Relaxed structures from a DFT study of interstitial As in WS2 (P63/mmc)

They can include metastable forms and reference structures, such as a clean host or a free molecule. Learned potentials proposed many of the starting structures, and made any amorphous part.

A periodic cell (AsS76W38, charge +3), relaxed in r2SCAN+rVV10:
115
Lattice="-11.0967 -8.2372 0 -12.6819 5.4914 0 -6.341 0 -12.4942" pbc="T T T"
S -15.844 -7.313 -10.867
S -23.79 -4.568 -10.908
S -20.621 -4.564 -10.904
S -17.436 -4.571 -10.898
S -14.253 -4.561 -10.903
S -25.351 -1.822 -10.903
S -22.194 -1.828 -10.912
S -19.023 -1.84 -10.908
S -15.847 -1.837 -10.908
S -12.678 -1.818 -10.908
S -9.515 -1.826 -10.899
S -23.77 0.924 -10.908
S -20.611 0.902 -10.905
S -17.436 0.898 -10.905
S -14.28 0.919 -10.908
S -11.116 0.926 -10.905
S -7.934 0.925 -10.866
S -19.025 3.654 -10.866
S -15.853 3.662 -10.899
W -17.437 -6.386 -9.313
W -14.231 -6.382 -9.333
W -25.369 -3.653 -9.342
W -22.201 -3.653 -9.348
W -19.026 -3.665 -9.342
W -15.847 -3.663 -9.341
W -12.673 -3.649 -9.347
W -23.771 -0.91 -9.347
W -20.611 -0.923 -9.348
W -17.434 -0.926 -9.348
W -14.268 -0.912 -9.349
W -11.097 -0.904 -9.343
W -7.943 -0.921 -9.313
W -22.188 1.833 -9.343
W -19.023 1.789 -9.336
W -15.862 1.83 -9.342
W -12.697 1.837 -9.347
W -9.551 1.854 -9.334
W -17.424 4.569 -9.314
S -15.833 -7.309 -7.774
S -20.623 -4.565 -7.777
S -17.436 -4.562 -7.769
S -14.25 -4.562 -7.776
S -11.091 -4.57 -7.785
S -25.349 -1.819 -7.776
S -22.193 -1.828 -7.784
S -19.023 -1.834 -7.785
S -15.847 -1.831 -7.785
S -12.682 -1.82 -7.786
S -9.523 -1.831 -7.771
S -20.61 0.901 -7.778
S -17.438 0.897 -7.777
S -14.275 0.915 -7.786
S -11.116 0.928 -7.776
S -7.947 0.93 -7.775
S -19.024 3.64 -7.775
S -15.845 3.656 -7.77
S -12.688 3.667 -7.785
S -17.432 -6.413 -4.708
S -14.275 -6.402 -4.723
S -11.096 -6.386 -4.718
S -22.174 -3.675 -4.719
S -19.004 -3.674 -4.717
S -15.845 -3.661 -4.707
S -12.683 -3.642 -4.717
S -9.511 -3.647 -4.715
S -20.597 -0.915 -4.722
S -17.439 -0.925 -4.707
S -14.273 -0.914 -4.708
S -11.098 -0.911 -4.708
S -7.927 -0.918 -4.709
S -4.772 -0.926 -4.717
S -19.029 1.825 -4.708
S -15.871 1.817 -4.717
S -12.684 1.817 -4.724
S -9.497 1.819 -4.716
S -14.287 4.563 -4.718
W -12.696 -7.314 -3.179
W -20.57 -4.599 -3.159
W -14.259 -4.575 -3.151
W -11.098 -4.534 -3.158
W -22.177 -1.824 -3.18
W -19.023 -1.841 -3.151
W -14.274 0.918 -3.151
W -11.094 0.919 -3.151
W -4.752 0.908 -3.151
W -15.89 3.636 -3.16
W -12.682 3.64 -3.18
W -17.424 -4.582 -3.146
W -7.933 -4.579 -3.15
W -15.852 -1.833 -3.144
W -12.686 -1.82 -3.145
W -9.51 -1.823 -3.145
W -6.35 -1.836 -3.145
W -17.447 0.903 -3.146
W -7.919 0.907 -3.145
S -14.267 -6.407 -1.594
S -11.094 -6.398 -1.627
S -22.185 -3.669 -1.627
S -19.004 -3.672 -1.589
S -15.841 -3.664 -1.585
S -6.35 -3.669 -1.585
S -12.684 -3.644 -1.588
S -9.509 -3.647 -1.588
S -20.605 -0.919 -1.594
S -17.443 -0.927 -1.585
S -14.273 -0.908 -1.585
S -11.097 -0.906 -1.585
S -7.926 -0.917 -1.582
S -4.77 -0.923 -1.589
S -15.868 1.815 -1.589
S -12.684 1.826 -1.595
S -9.5 1.819 -1.589
S -6.331 1.823 -1.585
S -14.276 4.568 -1.627
As -0.003 -0.002 0.001

A periodic cell (AsS76W38, atomic moments summing to 0.7 μB), relaxed in r2SCAN+rVV10:
115
Lattice="-11.0967 -8.2372 0 -12.6819 5.4914 0 -6.341 0 -12.4942" pbc="T T T"
S -23.799 -4.574 -10.877
S -20.599 -4.575 -10.889
S -22.223 -1.822 -10.871
S -19.012 -1.842 -10.874
S -9.517 -1.838 -10.872
S -20.62 0.914 -10.888
S -17.43 0.906 -10.882
S -14.269 0.887 -10.863
S -11.094 0.902 -10.887
S -7.893 0.923 -10.869
S -19.005 3.671 -10.877
S -15.818 -7.311 -10.776
S -17.39 -4.571 -10.808
S -15.844 -1.862 -10.805
S -12.685 -1.861 -10.804
S -25.397 -1.822 -10.777
S -23.824 0.923 -10.807
S -15.852 3.67 -10.846
S -14.263 -4.493 -10.528
W -17.431 -6.41 -9.259
W -25.357 -3.677 -9.266
W -22.197 -3.671 -9.327
W -19.026 -3.669 -9.302
W -23.784 -0.92 -9.262
W -20.609 -0.92 -9.327
W -17.44 -0.909 -9.298
W -14.264 -0.914 -9.261
W -11.089 -0.908 -9.297
W -7.922 -0.921 -9.32
W -22.187 1.825 -9.299
W -19.022 1.826 -9.33
W -15.853 1.823 -9.309
W -12.677 1.825 -9.322
W -9.508 1.829 -9.33
W -17.444 4.563 -9.265
W -14.267 -6.432 -9.141
W -15.904 -3.624 -9.147
W -12.625 -3.622 -9.144
S -20.622 -4.587 -7.767
S -22.171 -1.853 -7.756
S -19.037 -1.83 -7.757
S -9.494 -1.826 -7.751
S -20.591 0.906 -7.767
S -17.448 0.925 -7.757
S -11.084 0.931 -7.76
S -15.89 -7.361 -7.66
S -17.501 -4.593 -7.674
S -11.028 -4.596 -7.675
S -25.325 -1.873 -7.663
S -15.874 -1.761 -7.673
S -12.653 -1.758 -7.669
S -14.259 0.937 -7.743
S -7.949 0.901 -7.75
S -19.042 3.638 -7.75
S -15.853 3.634 -7.725
S -12.66 3.638 -7.749
S -14.265 -4.553 -7.592
S -20.608 -0.932 -4.912
S -11.168 -6.382 -4.823
S -22.221 -3.734 -4.83
S -18.998 -3.732 -4.83
S -9.553 -3.609 -4.833
S -17.366 -0.891 -4.827
S -7.924 -0.886 -4.763
S -9.517 1.808 -4.75
S -18.979 1.879 -4.837
S -17.426 -6.416 -4.736
S -14.284 -6.394 -4.727
S -15.835 -3.659 -4.739
S -12.702 -3.634 -4.738
S -14.248 -0.9 -4.728
S -11.115 -0.889 -4.741
S -4.735 -0.889 -4.741
S -15.826 1.85 -4.743
S -12.692 1.818 -4.733
S -14.283 4.576 -4.742
W -7.925 -4.539 -3.364
W -22.251 -1.867 -3.361
W -18.964 -1.865 -3.362
W -12.687 -7.312 -3.196
W -20.609 -4.573 -3.237
W -17.433 -4.58 -3.199
W -14.264 -4.568 -3.167
W -11.088 -4.568 -3.233
W -15.845 -1.819 -3.196
W -12.676 -1.817 -3.165
W -9.516 -1.814 -3.221
W -6.333 -1.816 -3.224
W -17.443 0.922 -3.236
W -14.268 0.921 -3.163
W -11.1 0.924 -3.17
W -7.924 0.926 -3.182
W -4.754 0.923 -3.162
W -15.855 3.67 -3.173
W -12.687 3.658 -3.198
S -20.607 -0.984 -1.996
S -11.046 -6.412 -1.691
S -9.471 -3.675 -1.714
S -6.379 -3.677 -1.716
S -22.185 -3.622 -1.695
S -19.03 -3.621 -1.696
S -17.486 -0.92 -1.694
S -14.253 -6.401 -1.606
S -12.649 -3.668 -1.623
S -15.862 -3.645 -1.623
S -14.276 -0.914 -1.605
S -11.075 -0.914 -1.614
S -7.924 -0.922 -1.643
S -4.771 -0.922 -1.615
S -15.885 1.825 -1.625
S -12.682 1.849 -1.607
S -6.347 1.846 -1.611
S -9.508 1.865 -1.631
S -14.258 4.588 -1.622
As -7.916 -5.559 0

A periodic cell (AsS76W38, charge +2, atomic moments summing to 0.7 μB), relaxed in r2SCAN+rVV10:
115
Lattice="-11.0967 -8.2372 0 -12.6819 5.4914 0 -6.341 0 -12.4942" pbc="T T T"
S -23.778 -4.568 -10.891
S -20.617 -4.574 -10.86
S -17.447 -4.578 -10.873
S -14.255 -4.562 -10.904
S -25.353 -1.821 -10.907
S -22.187 -1.831 -10.907
S -19.019 -1.841 -10.902
S -15.843 -1.836 -10.908
S -12.668 -1.812 -10.901
S -9.508 -1.803 -10.873
S -23.763 0.93 -10.91
S -20.607 0.914 -10.906
S -17.434 0.911 -10.909
S -14.267 0.925 -10.903
S -11.099 0.938 -10.86
S -15.858 3.674 -10.897
S -15.887 -7.296 -10.85
S -8.009 0.973 -10.778
S -19.056 3.69 -10.845
W -23.768 -0.905 -9.351
W -17.429 -0.916 -9.351
W -17.462 -6.378 -9.27
W -14.238 -6.383 -9.334
W -19.023 -3.651 -9.315
W -15.844 -3.659 -9.336
W -25.368 -3.648 -9.34
W -22.2 -3.642 -9.324
W -12.671 -3.649 -9.348
W -20.606 -0.912 -9.347
W -14.266 -0.91 -9.346
W -11.102 -0.904 -9.315
W -7.957 -0.893 -9.268
W -22.185 1.84 -9.338
W -19.02 1.805 -9.336
W -15.859 1.836 -9.344
W -12.699 1.84 -9.323
W -17.429 4.58 -9.307
W -9.565 1.869 -9.244
S -15.83 -7.306 -7.761
S -14.246 -4.564 -7.777
S -11.089 -4.57 -7.786
S -25.348 -1.814 -7.779
S -22.192 -1.806 -7.778
S -19.014 -1.809 -7.778
S -15.845 -1.824 -7.784
S -12.691 -1.83 -7.776
S -20.602 0.911 -7.778
S -17.434 0.907 -7.78
S -14.286 0.915 -7.778
S -19.018 3.646 -7.761
S -15.844 3.661 -7.77
S -12.696 3.678 -7.77
S -20.622 -4.521 -7.729
S -17.426 -4.541 -7.745
S -9.531 -1.84 -7.745
S -11.147 0.915 -7.729
S -7.95 0.939 -7.702
S -22.169 -3.685 -4.793
S -18.973 -3.661 -4.766
S -9.497 1.775 -4.765
S -17.424 -6.424 -4.724
S -14.275 -6.407 -4.725
S -11.101 -6.392 -4.734
S -15.834 -3.661 -4.716
S -12.686 -3.653 -4.714
S -9.517 -3.657 -4.717
S -20.588 -0.906 -4.749
S -17.428 -0.916 -4.718
S -14.275 -0.921 -4.71
S -11.105 -0.936 -4.716
S -7.927 -0.94 -4.716
S -4.772 -0.932 -4.715
S -19.03 1.824 -4.708
S -15.874 1.818 -4.717
S -12.693 1.795 -4.749
S -14.29 4.56 -4.734
W -20.554 -4.615 -3.25
W -12.69 -7.325 -3.187
W -17.42 -4.586 -3.172
W -14.261 -4.582 -3.15
W -11.099 -4.551 -3.159
W -7.935 -4.585 -3.157
W -22.163 -1.852 -3.226
W -19.018 -1.842 -3.179
W -14.276 0.913 -3.159
W -11.096 0.905 -3.179
W -7.919 0.896 -3.171
W -4.751 0.902 -3.155
W -15.882 3.637 -3.16
W -12.657 3.632 -3.225
W -15.854 -1.835 -3.148
W -12.69 -1.83 -3.144
W -9.514 -1.834 -3.148
W -6.351 -1.841 -3.144
W -17.449 0.903 -3.147
S -22.11 -3.719 -1.717
S -14.261 -6.419 -1.597
S -11.063 -6.436 -1.65
S -19.02 -3.684 -1.635
S -15.852 -3.671 -1.592
S -12.686 -3.657 -1.585
S -9.513 -3.66 -1.589
S -6.356 -3.676 -1.585
S -20.611 -0.943 -1.621
S -17.452 -0.934 -1.594
S -14.276 -0.909 -1.586
S -11.1 -0.905 -1.593
S -7.933 -0.915 -1.587
S -4.766 -0.924 -1.588
S -15.864 1.816 -1.59
S -12.672 1.832 -1.622
S -9.502 1.828 -1.635
S -6.341 1.823 -1.603
S -14.232 4.55 -1.645
As -0.001 -0.001 -0.001

A periodic cell (AsS36W18, charge +1, atomic moments summing to 1.3 μB), relaxed in r2SCAN+rVV10:
55
Lattice="9.5115 0 0 4.7557 8.2372 0 0 0 12.4942" pbc="T T T"
S 1.582 0.927 1.408
S 4.785 0.929 1.412
S 7.935 0.918 1.414
S 3.186 3.692 1.43
S 6.368 3.703 1.431
S 9.519 3.704 1.427
S 4.75 6.418 1.432
S 7.943 6.415 1.423
S 11.122 6.419 1.434
W 3.179 1.842 2.945
W 6.377 1.866 2.959
W 9.489 1.867 2.951
W 4.777 4.595 2.989
W 7.941 4.601 3.005
W 11.099 4.598 2.988
W 6.345 7.307 2.961
W 9.529 7.314 2.967
W 12.689 7.337 3.003
S 1.516 0.901 4.436
S 4.841 0.906 4.45
S 7.94 0.948 4.545
S 3.185 3.713 4.51
S 6.362 3.682 4.562
S 9.524 3.679 4.56
S 4.773 6.425 4.557
S 7.94 6.439 4.557
S 11.107 6.424 4.561
As 3.144 1.647 6.207
S 7.949 4.546 7.932
S 11.132 4.536 7.948
S 12.697 7.286 7.933
S 6.338 1.783 7.956
S 9.553 1.781 7.957
S 4.761 4.536 7.952
S 6.36 7.319 7.956
S 9.529 7.316 7.953
S 3.2 1.814 8.317
W 7.949 0.891 9.498
W 6.365 3.632 9.495
W 9.541 3.627 9.497
W 4.787 6.376 9.497
W 7.949 6.389 9.499
W 11.106 6.372 9.497
W 4.848 0.85 9.616
W 1.549 0.855 9.613
W 3.195 3.722 9.604
S 7.949 4.546 11.036
S 12.698 7.286 11.042
S 3.193 1.809 11.142
S 6.41 1.824 11.095
S 9.486 1.816 11.093
S 4.821 4.574 11.091
S 11.075 4.573 11.092
S 6.353 7.245 11.092
S 9.535 7.241 11.096

A periodic cell (AsS36W18, charge +3), relaxed in r2SCAN+rVV10:
55
Lattice="9.5115 0 0 4.7557 8.2372 0 0 0 12.4942" pbc="T T T"
S 4.75 0.942 1.418
S 7.891 0.937 1.418
S 1.567 0.954 1.43
S 3.148 3.693 1.444
S 6.315 3.67 1.417
S 9.489 3.689 1.43
S 4.725 6.424 1.445
S 7.917 6.429 1.436
S 11.08 6.425 1.449
W 6.315 1.847 3.012
W 3.187 1.855 2.984
W 9.447 1.86 2.977
W 4.758 4.564 2.998
W 7.884 4.561 2.983
W 11.067 4.592 3.016
W 6.318 7.348 2.954
W 9.506 7.377 2.994
W 12.643 7.379 3.001
S 1.558 1.047 4.491
S 4.679 6.393 4.529
S 7.974 6.381 4.505
S 4.747 0.949 4.583
S 7.897 0.956 4.583
S 3.159 3.679 4.561
S 6.328 3.665 4.583
S 9.476 3.679 4.566
S 11.074 6.439 4.561
As 6.357 7.39 5.949
S 3.13 1.78 7.94
S 6.312 1.794 7.935
S 9.485 1.781 7.937
S 4.72 4.547 7.949
S 7.896 4.547 7.942
S 11.062 4.536 7.923
S 9.465 7.276 7.944
S 12.657 7.273 7.949
S 6.3 7.257 8.231
W 4.724 0.876 9.494
W 7.902 0.877 9.498
W 3.138 3.622 9.492
W 6.315 3.634 9.499
W 9.484 3.621 9.492
W 11.066 6.37 9.494
W 1.557 0.937 9.564
W 4.666 6.334 9.58
W 7.954 6.335 9.576
S 6.31 1.794 11.043
S 11.062 4.535 11.049
S 3.162 1.809 11.077
S 9.457 1.809 11.079
S 4.711 4.497 11.083
S 7.905 4.499 11.085
S 6.308 7.281 11.111
S 9.512 7.296 11.082
S 12.612 7.292 11.085

A periodic cell (AsS36W18, atomic moments summing to 0.7 μB), relaxed in r2SCAN+rVV10:
55
Lattice="9.5115 0 0 4.7557 8.2372 0 0 0 12.4942" pbc="T T T"
S 1.633 0.961 1.323
S 4.829 0.969 1.317
S 7.99 0.97 1.331
S 3.246 3.706 1.328
S 6.39 3.703 1.343
S 9.557 3.691 1.332
S 4.815 6.428 1.327
S 7.975 6.431 1.319
S 11.168 6.437 1.381
W 3.224 1.877 2.86
W 6.408 1.871 2.887
W 9.563 1.869 2.9
W 11.147 4.549 2.893
W 4.811 4.614 2.909
W 7.975 4.599 2.886
W 6.384 7.356 2.864
W 9.537 7.373 2.874
W 12.781 7.393 2.89
S 1.656 0.953 4.441
S 4.793 1.013 4.394
S 7.935 6.437 4.397
S 7.995 0.969 4.471
S 3.238 3.672 4.457
S 6.404 3.697 4.463
S 9.559 3.688 4.468
As 11.221 6.405 4.512
S 4.84 6.457 4.46
S 9.919 7.243 6.219
S 3.189 1.828 7.883
S 6.332 1.826 7.888
S 9.516 1.837 7.871
S 4.756 4.579 7.876
S 7.931 4.596 7.881
S 11.11 4.601 7.899
S 6.359 7.316 7.883
S 12.679 7.307 7.909
S 9.538 7.322 8.17
W 1.6 0.92 9.432
W 7.936 0.922 9.438
W 3.171 3.659 9.442
W 6.358 3.664 9.433
W 9.521 3.677 9.437
W 4.771 6.42 9.443
W 4.769 0.984 9.515
W 7.89 6.383 9.506
W 11.166 6.38 9.541
S 9.522 1.837 10.982
S 3.145 1.852 11.024
S 6.381 1.857 11.024
S 7.926 4.547 11.019
S 11.106 4.533 11.036
S 4.764 4.575 10.988
S 6.322 7.341 11.022
S 12.733 7.347 11.038
S 9.515 7.327 11.054

A periodic cell (AsS36W18, charge +2, atomic moments summing to 0.7 μB), relaxed in r2SCAN+rVV10:
55
Lattice="9.5115 0 0 4.7557 8.2372 0 0 0 12.4942" pbc="T T T"
As 6.002 7.306 0.217
S 1.627 0.94 1.731
S 4.787 0.871 1.676
S 7.937 0.865 1.665
S 3.194 3.605 1.69
S 6.358 3.608 1.673
S 9.522 3.615 1.667
S 7.987 6.345 1.725
S 11.105 6.365 1.689
S 4.663 6.275 1.811
W 6.366 1.781 3.235
W 9.501 1.779 3.241
W 7.934 4.512 3.248
W 11.106 4.518 3.233
W 3.219 1.783 3.263
W 4.777 4.463 3.291
W 6.342 7.261 3.287
W 9.535 7.283 3.26
W 12.653 7.302 3.28
S 1.602 0.876 4.8
S 4.797 0.872 4.817
S 7.944 0.884 4.821
S 3.166 3.603 4.822
S 6.379 3.595 4.824
S 9.526 3.609 4.793
S 4.751 6.345 4.826
S 11.099 6.341 4.814
S 7.946 6.355 4.811
S 6.357 1.827 7.743
S 3.224 1.857 7.696
S 9.489 1.851 7.691
S 4.767 4.544 7.708
S 7.945 4.53 7.694
S 11.11 4.568 7.739
S 6.362 7.321 7.656
S 9.569 7.333 7.696
S 12.669 7.323 7.705
W 1.603 0.996 9.187
W 4.732 6.384 9.209
W 8.014 6.367 9.191
W 4.774 0.913 9.287
W 7.95 0.911 9.286
W 3.195 3.663 9.291
W 6.361 3.666 9.289
W 9.521 3.654 9.287
W 11.116 6.406 9.288
S 6.399 7.347 10.513
S 3.173 1.822 10.834
S 9.539 1.819 10.836
S 4.775 4.588 10.843
S 7.943 4.585 10.838
S 9.515 7.308 10.835
S 12.704 7.31 10.836
S 6.357 1.825 10.852
S 11.107 4.567 10.855

A periodic cell (AsS36W18, charge +2, atomic moments summing to 0.7 μB), relaxed in r2SCAN+rVV10:
55
Lattice="9.5115 0 0 4.7557 8.2372 0 0 0 12.4942" pbc="T T T"
As 2.576 2.199 0.175
S 4.762 0.911 1.692
S 7.93 0.908 1.68
S 6.368 3.658 1.675
S 9.524 3.66 1.677
S 4.785 6.393 1.692
S 7.945 6.387 1.671
S 11.101 6.411 1.675
S 1.517 0.836 1.768
S 3.205 3.768 1.789
W 6.345 1.824 3.238
W 7.947 4.561 3.236
W 9.515 7.313 3.24
W 12.693 7.305 3.234
W 3.174 1.822 3.283
W 9.488 1.84 3.262
W 4.818 4.583 3.278
W 11.073 4.589 3.269
W 6.368 7.26 3.276
S 1.584 0.896 4.812
S 4.768 0.909 4.805
S 7.923 0.896 4.798
S 6.384 3.642 4.814
S 3.189 3.673 4.815
S 9.52 3.656 4.822
S 4.767 6.404 4.827
S 7.962 6.381 4.816
S 11.105 6.419 4.803
S 3.188 1.818 7.661
S 6.386 1.843 7.689
S 9.491 1.835 7.694
S 4.788 4.591 7.698
S 7.933 4.574 7.733
S 11.08 4.585 7.692
S 6.34 7.285 7.698
S 9.525 7.274 7.687
S 12.689 7.311 7.725
W 1.553 0.886 9.202
W 4.84 0.868 9.197
W 3.184 3.71 9.204
W 7.936 0.914 9.274
W 6.35 3.659 9.28
W 9.525 3.657 9.277
W 4.768 6.403 9.283
W 7.939 6.411 9.279
W 11.103 6.399 9.275
S 3.221 1.794 10.546
S 6.345 1.816 10.827
S 9.517 1.817 10.82
S 4.75 4.563 10.832
S 7.933 4.573 10.842
S 11.108 4.569 10.827
S 6.346 7.33 10.83
S 9.526 7.319 10.831
S 12.684 7.314 10.843

A periodic cell (AsS36W18, atomic moments summing to 0.7 μB), relaxed in r2SCAN+rVV10:
55
Lattice="9.5115 0 0 4.7557 8.2372 0 0 0 12.4942" pbc="T T T"
S 4.739 0.94 1.716
S 7.954 0.936 1.719
S 3.183 3.659 1.72
S 6.347 3.674 1.712
S 9.502 3.663 1.723
S 4.783 6.423 1.734
S 7.898 6.43 1.728
S 11.096 6.413 1.698
S 1.58 1.001 1.989
W 6.343 1.826 3.265
W 4.75 4.586 3.28
W 7.934 4.594 3.28
W 11.095 4.574 3.265
W 9.499 7.333 3.26
W 12.683 7.326 3.261
W 3.223 1.875 3.359
W 9.454 1.881 3.365
W 6.337 7.302 3.362
S 4.796 0.906 4.848
S 6.346 3.664 4.818
S 11.094 6.413 4.803
S 1.588 0.949 4.898
S 7.891 0.897 4.851
S 3.176 3.715 4.857
S 9.508 3.721 4.859
S 4.726 6.401 4.854
S 7.958 6.407 4.854
S 3.197 1.862 7.622
S 9.487 1.858 7.622
S 4.753 4.555 7.615
S 7.929 4.555 7.617
S 6.341 7.317 7.583
S 9.541 7.368 7.628
S 12.644 7.362 7.627
S 6.346 1.855 7.668
S 11.093 4.607 7.651
W 1.592 0.956 9.122
W 4.707 6.394 9.118
W 7.979 6.389 9.123
W 4.758 0.942 9.211
W 7.94 0.936 9.212
W 3.178 3.684 9.188
W 6.344 3.693 9.208
W 9.505 3.678 9.188
W 11.096 6.442 9.208
S 6.341 7.25 10.514
S 9.537 1.848 10.741
S 3.152 1.852 10.735
S 6.344 1.856 10.775
S 4.743 4.606 10.752
S 7.939 4.6 10.752
S 11.093 4.594 10.759
S 9.489 7.336 10.759
S 12.699 7.329 10.758
As 1.553 0.097 12.479

A periodic cell (AsS36W18, charge +3), relaxed in HSE06:
55
Lattice="9.5115 0 0 4.7557 8.2372 0 0 0 12.4942" pbc="T T T"
S 4.757 0.918 1.629
S 3.172 3.669 1.63
S 6.343 3.67 1.622
S 9.512 3.675 1.634
S 7.933 6.408 1.633
S 11.093 6.407 1.635
S 1.582 0.919 1.656
S 7.93 0.92 1.653
S 4.757 6.41 1.651
W 3.19 1.844 3.178
W 6.317 1.847 3.176
W 9.507 1.848 3.199
W 4.755 4.553 3.183
W 7.919 4.576 3.182
W 11.095 4.575 3.182
W 6.351 7.313 3.198
W 9.508 7.324 3.182
W 12.665 7.314 3.2
S 1.6 0.927 4.726
S 4.758 0.927 4.735
S 7.914 0.927 4.728
S 3.179 3.662 4.739
S 6.336 3.661 4.739
S 9.512 3.674 4.737
S 4.757 6.398 4.732
S 7.933 6.407 4.738
S 11.092 6.408 4.739
S 3.175 1.83 7.749
S 6.334 1.83 7.749
S 7.93 4.575 7.748
S 11.087 4.575 7.749
S 9.51 1.839 7.755
S 4.755 4.564 7.75
S 6.352 7.31 7.759
S 9.508 7.31 7.753
S 12.667 7.31 7.763
W 1.601 0.923 9.287
W 4.76 0.914 9.306
W 7.917 0.926 9.289
W 3.171 3.662 9.306
W 6.347 3.661 9.306
W 9.511 3.683 9.305
W 4.76 6.389 9.289
W 7.949 6.39 9.311
W 11.076 6.392 9.31
S 9.512 1.827 10.838
S 6.339 7.32 10.834
S 12.685 7.32 10.83
S 3.174 1.83 10.852
S 6.334 1.83 10.855
S 4.755 4.563 10.855
S 7.923 4.567 10.866
S 11.094 4.567 10.858
S 9.509 7.319 10.858
As 14.259 8.231 12.492

A periodic cell (AsS36W18, charge +2, net moment 1 μB), relaxed in HSE06:
55
Lattice="9.5115 0 0 4.7557 8.2372 0 0 0 12.4942" pbc="T T T"
S 3.186 3.659 1.65
S 1.553 0.92 1.677
S 4.775 0.919 1.669
S 7.869 0.967 1.733
S 6.353 3.656 1.663
S 9.519 3.659 1.665
S 4.744 6.433 1.667
S 7.943 6.401 1.656
S 11.108 6.408 1.661
W 3.181 1.832 3.194
W 9.491 1.841 3.24
W 4.764 4.561 3.199
W 7.928 4.572 3.209
W 11.106 4.568 3.2
W 6.352 7.309 3.21
W 9.514 7.314 3.205
W 12.662 7.333 3.23
W 6.307 1.854 3.258
S 1.601 0.917 4.745
S 3.189 3.657 4.746
S 4.763 6.402 4.744
S 4.737 0.906 4.769
S 7.913 0.925 4.788
S 6.34 3.688 4.775
S 9.527 3.678 4.761
S 7.941 6.404 4.754
S 11.099 6.396 4.757
S 3.167 1.842 7.73
S 6.326 1.833 7.734
S 9.503 1.835 7.743
S 7.926 4.549 7.713
S 4.739 4.559 7.726
S 11.077 4.58 7.742
S 6.353 7.312 7.699
S 9.53 7.331 7.719
S 12.665 7.321 7.743
W 4.776 6.395 9.247
W 7.96 6.384 9.23
W 1.604 0.905 9.257
W 4.753 0.924 9.283
W 7.915 0.929 9.278
W 3.16 3.669 9.288
W 6.338 3.665 9.279
W 9.503 3.676 9.289
W 11.085 6.405 9.294
S 3.159 1.829 10.827
S 6.324 1.836 10.832
S 9.522 1.804 10.821
S 4.748 4.578 10.823
S 7.913 4.582 10.825
S 11.081 4.578 10.838
S 6.398 7.271 10.755
S 9.491 7.318 10.819
S 12.714 7.317 10.811
As 14.264 8.235 12.491

A periodic cell (AsS36W18, charge +1, net moment 2 μB), relaxed in HSE06:
55
Lattice="9.5115 0 0 4.7557 8.2372 0 0 0 12.4942" pbc="T T T"
S 4.751 0.927 1.698
S 7.92 0.937 1.712
S 3.176 3.653 1.693
S 6.332 3.656 1.678
S 9.509 3.655 1.685
S 4.763 6.42 1.697
S 7.921 6.408 1.682
S 11.09 6.405 1.678
S 1.635 0.953 1.753
W 4.757 4.563 3.239
W 7.913 4.569 3.223
W 11.09 4.57 3.227
W 9.502 7.317 3.228
W 12.665 7.32 3.236
W 3.194 1.847 3.282
W 6.323 1.844 3.253
W 9.513 1.837 3.261
W 6.35 7.326 3.253
S 1.594 0.921 4.806
S 4.769 0.899 4.802
S 7.919 0.916 4.786
S 3.17 3.687 4.798
S 6.335 3.667 4.787
S 9.505 3.676 4.78
S 4.752 6.408 4.775
S 7.932 6.396 4.778
S 11.085 6.4 4.773
S 3.181 1.837 7.715
S 6.335 1.841 7.71
S 9.515 1.83 7.713
S 4.761 4.561 7.708
S 7.932 4.57 7.7
S 11.097 4.55 7.69
S 6.348 7.321 7.701
S 9.498 7.338 7.686
S 12.672 7.316 7.681
W 7.916 0.911 9.234
W 9.51 3.674 9.249
W 4.753 6.4 9.226
W 7.944 6.393 9.234
W 11.073 6.391 9.206
W 1.602 0.917 9.251
W 4.764 0.921 9.26
W 3.176 3.667 9.261
W 6.354 3.668 9.264
S 12.632 7.284 10.735
S 3.176 1.832 10.809
S 6.346 1.829 10.806
S 9.504 1.817 10.79
S 4.757 4.582 10.803
S 7.935 4.581 10.81
S 11.09 4.584 10.794
S 6.346 7.3 10.775
S 9.516 7.31 10.79
As 0.003 0.002 12.489

A periodic cell (AsS36W18, net moment 1 μB), relaxed in HSE06:
55
Lattice="9.5115 0 0 4.7557 8.2372 0 0 0 12.4942" pbc="T T T"
As 3.201 2.652 0.015
S 7.923 0.889 1.741
S 1.604 0.893 1.777
S 4.729 0.898 1.771
S 9.535 3.647 1.757
S 6.321 3.654 1.757
S 4.768 6.375 1.765
S 7.929 6.388 1.757
S 11.084 6.381 1.765
S 3.17 3.729 1.988
W 6.326 1.809 3.29
W 9.51 1.803 3.292
W 7.926 4.54 3.295
W 6.333 7.299 3.314
W 9.516 7.305 3.314
W 12.678 7.289 3.296
W 3.163 1.792 3.375
W 4.8 4.587 3.382
W 11.046 4.591 3.379
S 7.921 0.892 4.822
S 7.93 6.375 4.839
S 1.559 0.883 4.868
S 4.779 0.888 4.868
S 6.378 3.62 4.863
S 9.481 3.614 4.863
S 3.17 3.665 4.907
S 4.758 6.427 4.875
S 11.092 6.428 4.874
S 3.168 1.798 7.601
S 6.377 1.849 7.647
S 4.786 4.582 7.644
S 11.066 4.576 7.643
S 6.335 7.269 7.641
S 9.516 7.262 7.638
S 9.472 1.84 7.65
S 7.93 4.569 7.694
S 12.677 7.319 7.68
W 1.538 0.874 9.13
W 4.811 0.867 9.123
W 3.175 3.679 9.128
W 7.926 0.92 9.22
W 6.34 3.657 9.225
W 9.526 3.65 9.226
W 4.763 6.397 9.206
W 7.929 6.409 9.22
W 11.09 6.388 9.206
S 3.177 1.748 10.499
S 4.728 4.559 10.742
S 11.127 4.553 10.747
S 9.522 7.322 10.748
S 6.312 1.81 10.754
S 9.531 1.806 10.758
S 7.928 4.571 10.774
S 6.329 7.326 10.752
S 12.677 7.309 10.761
